Crystal record: Ca2HgB2O6 (R-3m)

Ca2HgB2O6 was modelled from Ba2HgB2O6 (R-3m; itself made from Ba2MgB2O6 by substitution) by replacing Ba by Ca.

Method
r2SCAN: meta-GGA DFT (VASP), gave the structure
HSE06@PBE: hybrid DFT (GPAW), at the r2SCAN geometry
PBE: plane-wave DFT (Quantum ESPRESSO), relaxed for itself
MACE-MPA-0: machine-learned potential, relaxed for itself

Computing times, on virtual CPUs of a shared server
Method | k-points | One run
r2SCAN (VASP) | 6×6×6 | not given
r2SCAN (GPAW) | 6×6×6 | 8 min on 8 CPUs
PBE (Quantum ESPRESSO) | 6×6×6 | not given
mBJ (VASP) | 6×6×6 | not given
HSE06@PBE (GPAW) | 3×3×3 | 3.3 min on 4 CPUs
MACE-MPA-0 | n/a | under 1 s on 1 CPU
One run is the wall time to compute the 11-atom cell from scratch, at fixed geometry with those k-points, plus any analysis of its bands, orbitals and charges, which differs between methods.

A machine-learned potential finds that this structure, once disturbed, distorts and gains at least 93 meV per atom. Spin-orbit coupling is left out of the properties listed below, though the crystal holds Hg.

Structure
{"space_group": "R-3m (No. 166, hexagonal axes)", "abc_angstrom": [5.111, 5.111, 18.083], "angles": [90, 90, 120], "sites": [["B", "6c", 0, 0, 0.4274], ["O", "18h", 0.1779, 0.3558, 0.0967], ["Ca", "6c", 0, 0, 0.2026], ["Hg", "3a", 0, 0, 0]]}

Hg has 6 O at 2.35 Å; B has 3 O at 1.38 Å.

Properties
Property | r2SCAN | HSE06@PBE | PBE | MACE-MPA-0
Band gap (eV) | 1.68 | 2.97 | 1.00 | n/a
Formation energy (eV/atom) | −2.440 | n/a | −2.216 | −2.364
Volume per atom (Å³) | 12.40 | n/a | 12.75 | 12.95
Harmonic-mean electron mass (m_e) | 0.365 | n/a | 0.342 | n/a

In r2SCAN the gap is direct; the valence edge is mainly O p. mBJ in the program VASP disagrees on the harmonic-mean electron mass, giving 0.474 m_e.

Stability
At 0 K, MACE-MPA-0 finds it unstable against strain.